Relaxed structures: Sr4ZnIn

Films of Sr4ZnIn with (110) faces were cut to different thicknesses. Each has the bulk's composition, and bare surfaces. The in-plane lattice was held at the bulk's, and all atoms relaxed.

Sr4ZnIn (P4/mmm), relaxed in r2SCAN:
{"group": "P4/mmm", "cell": {"a": 4.011, "c": 14.567}, "sites": [["In", "1d", 0.5, 0.5, 0.5], ["Sr", "2g", 0, 0, 0.361], ["Sr", "2h", 0.5, 0.5, 0.1265], ["Zn", "1a", 0, 0, 0]]}

Sr4ZnIn (P4/mmm), relaxed in PBEsol:
{"group": "P4/mmm", "cell": {"a": 3.951, "c": 14.183}, "sites": [["In", "1d", 0.5, 0.5, 0.5], ["Sr", "2g", 0, 0, 0.3593], ["Sr", "2h", 0.5, 0.5, 0.1279], ["Zn", "1a", 0, 0, 0]]}

The (110) surface of Sr4ZnIn (P4/mmm), 5.6 Å film, relaxed in r2SCAN:
12
Lattice="14.5732 0 0 0 5.6707 0 0 0 15.7941" pbc="T T F"
Sr 5.214 2.835 6.393
Sr 9.359 2.835 6.393
Sr 1.95 0 6.479
Sr 12.623 0 6.479
In 7.287 0 6.73
Zn 0 2.835 6.785
Zn 0 0 9.009
In 7.287 2.835 9.064
Sr 1.95 2.835 9.316
Sr 12.623 2.835 9.316
Sr 5.214 0 9.401
Sr 9.359 0 9.401

The (110) surface of Sr4ZnIn (P4/mmm), 5.6 Å film, relaxed in PBEsol:
12
Lattice="14.1734 0 0 0 5.5907 0 0 0 15.7941" pbc="T T F"
Sr 5.058 2.795 6.405
Sr 9.116 2.795 6.405
Sr 1.925 0 6.48
Sr 12.249 0 6.48
In 7.087 0 6.762
Zn 0 2.795 6.838
Zn 0 0 8.956
In 7.087 2.795 9.033
Sr 1.925 2.795 9.314
Sr 12.249 2.795 9.314
Sr 5.058 0 9.389
Sr 9.116 0 9.389

The (110) surface of Sr4ZnIn (P4/mmm), 8.4 Å film, relaxed in r2SCAN:
18
Lattice="14.5732 0 0 0 5.6707 0 0 0 18.5881" pbc="T T F"
Sr 5.332 2.835 6.376
Sr 9.241 2.835 6.376
Sr 1.911 0 6.508
In 7.287 0 6.498
Sr 12.662 0 6.508
Zn 0 2.835 6.674
Zn 0 0 9.294
Sr 5.271 0 9.294
Sr 9.302 0 9.294
Sr 1.911 2.835 9.294
In 7.287 2.835 9.294
Sr 12.662 2.835 9.294
Zn 0 2.835 11.914
Sr 1.911 0 12.08
In 7.287 0 12.09
Sr 12.662 0 12.08
Sr 5.332 2.835 12.212
Sr 9.241 2.835 12.212

The (110) surface of Sr4ZnIn (P4/mmm), 8.4 Å film, relaxed in PBEsol:
18
Lattice="14.1734 0 0 0 5.5907 0 0 0 18.5881" pbc="T T F"
Sr 5.159 2.795 6.425
Sr 9.014 2.795 6.425
Sr 1.876 0 6.546
Sr 12.298 0 6.546
In 7.087 0 6.566
Zn 0 2.795 6.722
Zn 0 0 9.294
Sr 5.085 0 9.294
Sr 9.089 0 9.294
Sr 1.885 2.795 9.294
In 7.087 2.795 9.294
Sr 12.289 2.795 9.294
Zn 0 2.795 11.866
Sr 1.876 0 12.042
In 7.087 0 12.022
Sr 12.298 0 12.042
Sr 5.159 2.795 12.163
Sr 9.014 2.795 12.163

The (110) surface of Sr4ZnIn (P4/mmm), 11.2 Å film, relaxed in r2SCAN:
24
Lattice="14.5732 0 0 0 5.6707 0 0 0 21.3822" pbc="T T F"
Sr 5.235 2.835 6.326
Sr 9.338 2.835 6.326
Sr 1.899 0 6.501
Sr 12.675 0 6.501
In 7.287 0 6.579
Zn 0 2.835 6.687
In 7.287 2.835 9.064
Zn 0 0 9.19
Sr 5.257 0 9.31
Sr 9.316 0 9.31
Sr 1.861 2.835 9.318
Sr 12.712 2.835 9.318
Sr 1.861 0 12.064
Sr 12.712 0 12.064
Sr 5.257 2.835 12.072
Sr 9.316 2.835 12.072
Zn 0 2.835 12.193
In 7.287 0 12.318
Zn 0 0 14.696
In 7.287 2.835 14.803
Sr 1.899 2.835 14.881
Sr 12.675 2.835 14.881
Sr 5.235 0 15.056
Sr 9.338 0 15.056

The (110) surface of Sr4ZnIn (P4/mmm), 11.2 Å film, relaxed in PBEsol:
24
Lattice="14.1734 0 0 0 5.5907 0 0 0 21.3822" pbc="T T F"
Sr 5.08 2.795 6.385
Sr 9.094 2.795 6.385
Sr 1.863 0 6.556
In 7.087 0 6.648
Sr 12.31 0 6.556
Zn 0 2.795 6.748
In 7.087 2.795 9.113
Zn 0 0 9.221
Sr 5.083 0 9.33
Sr 9.09 0 9.33
Sr 1.834 2.795 9.339
Sr 12.339 2.795 9.339
Sr 1.834 0 12.043
Sr 12.339 0 12.043
Sr 5.083 2.795 12.052
Sr 9.09 2.795 12.052
Zn 0 2.795 12.161
In 7.087 0 12.27
Zn 0 0 14.634
In 7.087 2.795 14.734
Sr 1.863 2.795 14.826
Sr 12.31 2.795 14.826
Sr 5.08 0 14.997
Sr 9.094 0 14.997
